Relaxed structures: Mg2Ti3AlS8

One point defect at a time was put into Mg2Ti3AlS8: S vacancy (next to 1 Al, 1 Mg and 2 Ti); Al-on-Ti antisite. The perfect cell has 28 atoms. Its lattice was held, and the atoms relaxed.

Mg2Ti3AlS8 (R-3m), spin-polarized, relaxed in r2SCAN:
{"group": "R-3m", "cell": {"a": 7.262, "c": 18.092}, "sites": [["Al", "3a", 0, 0, 0], ["Mg", "6c", 0, 0, 0.3754], ["S", "6c", 0, 0, 0.2409], ["S", "18h", 0.0309, 0.5154, 0.7507], ["Ti", "9d", 0, 0.5, 0.5]]}

Mg2Ti3AlS8 (R-3m), spin-polarized, relaxed in PBEsol:
{"group": "R-3m", "cell": {"a": 7.094, "c": 18.278}, "sites": [["Al", "3a", 0, 0, 0], ["Mg", "6c", 0, 0, 0.3721], ["S", "6c", 0, 0, 0.2403], ["S", "18h", 0.0306, 0.5153, 0.7518], ["Ti", "9d", 0, 0.5, 0.5]]}

A neutral S vacancy (next to 1 Al, 1 Mg and 2 Ti) in Mg2Ti3AlS8 (R-3m), 28-atom cell, spin-polarized, relaxed in PBEsol:
27
Lattice="-7.0944 0 0 3.5472 -6.1439 0 -3.5472 -2.048 12.1852" pbc="T T T"
Mg -3.509 -2.07 0.573
S -3.54 -4.286 1.524
S -1.606 -0.935 1.524
S -5.428 -0.962 1.551
S -0.038 -4.074 1.833
Ti -5.234 -5.17 3.032
Ti -1.931 -5.241 3.094
Ti -7.068 -1.851 3.094
S -1.698 -3.116 4.433
S -0.01 -5.909 4.538
S -5.529 -3.18 4.538
S -3.631 -6.096 4.59
Mg -3.619 -2.006 5.319
Al -0.186 -3.989 5.964
Mg -4.012 -5.876 7.196
S -1.547 -5.105 7.599
S -6.994 -2.252 7.599
S -3.412 -2.126 7.709
Ti -0.022 -6.313 9.118
Ti -8.777 -3.125 9.109
Ti -5.185 -2.968 9.118
S -6.923 -4.195 10.333
S -5.405 -7.311 10.599
S -1.592 -7.273 10.646
S -3.466 -3.952 10.599
Mg -3.543 -6.146 11.624
Al -10.576 -2.086 12.179

A neutral Al-on-Ti antisite in Mg2Ti3AlS8 (R-3m), 28-atom cell, spin-polarized, relaxed in r2SCAN:
{"group": "C2/m", "cell": {"a": 12.578, "b": 7.262, "c": 12.769, "beta": 109.17}, "sites": [["Al", "2a", 0, 0, 0], ["Al", "4i", 0.2473, 0, 0.2488], ["Mg", "4i", 0.0626, 0.5, 0.1864], ["Mg", "4i", 0.0655, 0, 0.6902], ["S", "4i", 0.1264, 0, 0.8914], ["S", "4i", 0.1286, 0.5, 0.3882], ["S", "4i", 0.1387, 0, 0.3771], ["S", "4i", 0.1411, 0.5, 0.8761], ["S", "8j", 0.128, 0.2237, 0.1202], ["S", "8j", 0.134, 0.2739, 0.6255], ["Ti", "2d", 0, 0.5, 0.5], ["Ti", "4e", 0.25, 0.25, 0], ["Ti", "4f", 0.25, 0.25, 0.5]]}

A neutral Al-on-Ti antisite in Mg2Ti3AlS8 (R-3m), 28-atom cell, spin-polarized, relaxed in PBEsol:
{"group": "C2/m", "cell": {"a": 12.288, "b": 7.094, "c": 12.855, "beta": 108.58}, "sites": [["Al", "2d", 0, 0.5, 0.5], ["Al", "4i", 0.2489, 0.5, 0.7483], ["Mg", "4i", 0.0644, 0.5, 0.1939], ["Mg", "4i", 0.0647, 0, 0.6906], ["S", "4i", 0.1272, 0.5, 0.3923], ["S", "4i", 0.1297, 0, 0.8891], ["S", "4i", 0.1405, 0, 0.3768], ["S", "4i", 0.141, 0.5, 0.8773], ["S", "8j", 0.1296, 0.2744, 0.6187], ["S", "8j", 0.1324, 0.2272, 0.1232], ["Ti", "2a", 0, 0, 0], ["Ti", "4e", 0.25, 0.25, 0], ["Ti", "4f", 0.25, 0.25, 0.5]]}
